Relaxed structures: In2AlPAs2

One point defect at a time was put into In2AlPAs2: P vacancy; Al-on-P antisite; P-on-As antisite (next to 2 Al and 2 In). The perfect cell has 36 atoms. Its lattice was held, and the atoms relaxed.

A neutral Al-on-P antisite in In2AlPAs2 (Cm), 36-atom cell, spin-polarized, relaxed in PBE (VASP):
36
Lattice="4.4296 -6.3173 5.3901 -4.4296 -6.3173 -5.3901 5.0617 0 -10.7795" pbc="T T T"
Al 1.375 -4.211 -12.667
P 1.377 -8.438 -12.611
In 0.738 -6.374 -11.2
In 4.385 -10.529 -9.437
In 4.427 -6.36 -9.397
In 4.427 -2.063 -9.397
As 1.828 -6.339 -8.781
As 1.828 -2.084 -8.781
Al 1.193 -8.451 -7.615
Al 1.183 -4.212 -7.621
P -1.152 -8.416 -7.206
P 5.807 -6.303 -7.221
P -1.149 -4.211 -7.213
In -1.882 -6.301 -5.902
In 5.08 -4.211 -5.897
In 5.167 -8.366 -5.809
As 2.5 -8.441 -5.502
As 2.45 -4.212 -5.506
In 1.918 -10.529 -3.993
In 1.913 -6.325 -4.01
In 1.913 -2.098 -4.01
As -0.735 -6.312 -3.491
As 6.188 -4.212 -3.497
As -0.687 -10.529 -3.448
Al -1.351 -8.414 -2.271
Al 5.623 -6.289 -2.225
Al -1.101 -4.212 -2.186
P 3.277 -6.325 -1.815
In 2.548 -8.439 -0.512
In 2.65 -4.212 -0.473
As -0.09 -8.423 -0.176
As 6.929 -6.3 -0.112
As 0.032 -4.212 -0.033
As 3.695 -8.428 1.899
Al 3.079 -6.326 3.119
As 4.339 -6.318 5.214

A neutral P-on-As antisite (next to 2 Al and 2 In) in In2AlPAs2 (Cm), 36-atom cell, relaxed in PBE (VASP):
36
Lattice="4.4296 -6.3173 5.3901 -4.4296 -6.3173 -5.3901 5.0617 0 -10.7795" pbc="T T T"
P 1.396 -8.417 -12.617
P 1.396 -4.218 -12.617
In 0.69 -6.317 -11.278
In 4.432 -10.523 -9.409
In 4.441 -6.317 -9.397
In 4.432 -2.112 -9.409
As 1.819 -6.317 -8.847
Al 1.197 -8.421 -7.62
Al 1.197 -4.214 -7.62
P -1.142 -8.414 -7.192
P 5.824 -6.317 -7.21
P -1.142 -4.221 -7.192
In 5.131 -8.427 -5.882
In 5.131 -4.207 -5.882
In -1.81 -6.317 -5.823
As 2.48 -8.421 -5.495
As 2.48 -4.214 -5.495
In 1.906 -10.535 -3.995
In 1.851 -6.317 -3.997
In 1.906 -2.1 -3.995
As 6.247 -8.427 -3.453
P -0.71 -6.317 -3.456
As 6.247 -4.207 -3.453
As -0.711 -10.51 -3.447
As -0.711 -2.125 -3.447
Al -1.32 -8.359 -2.273
Al -1.32 -4.276 -2.273
Al 5.615 -6.317 -2.245
P 3.27 -6.317 -1.829
In 2.598 -8.421 -0.483
In 2.598 -4.214 -0.483
As -0.05 -8.413 -0.136
As 6.905 -6.317 -0.121
As -0.05 -4.221 -0.136
Al 3.106 -6.317 3.153
As 4.396 -6.317 5.275
